Relaxed structures: SiO2

Films of SiO2 with (0001) faces were cut to different thicknesses. Each has the bulk's composition, and bare surfaces. The in-plane lattice was held at the bulk's, and all atoms relaxed.

The (0001) surface of SiO2 (P3221), 16.3 Å film, relaxed in PBEsol:
27
Lattice="4.9497 0 0 -2.4748 4.2865 0 0 0 28.8078" pbc="T T F"
O -1.392 2.863 6.689
Si -0.619 3.873 7.521
O 1.394 1.069 7.907
O 0.796 3.635 8.291
Si 1.402 2.285 8.965
O 2.877 2.615 9.59
O 0.414 1.862 10.201
Si -1.077 2.105 10.785
O 3.316 0.721 11.413
O -1.043 3.24 11.946
Si 2.384 0.097 12.588
O 1.443 1.239 13.243
O 0.857 3.76 13.749
Si 1.368 2.37 14.404
O 2.828 2.622 15.059
O 0.351 1.869 15.565
Si -1.108 2.113 16.22
O 3.327 0.716 16.861
O -1.034 3.232 17.395
Si 2.361 0.12 18.023
O 1.405 1.29 18.607
O 0.826 3.799 19.218
Si 1.278 2.357 19.843
O 2.75 2.506 20.517
O 0.229 1.742 20.901
Si 3.664 1.401 21.287
O 3.175 0.226 22.119
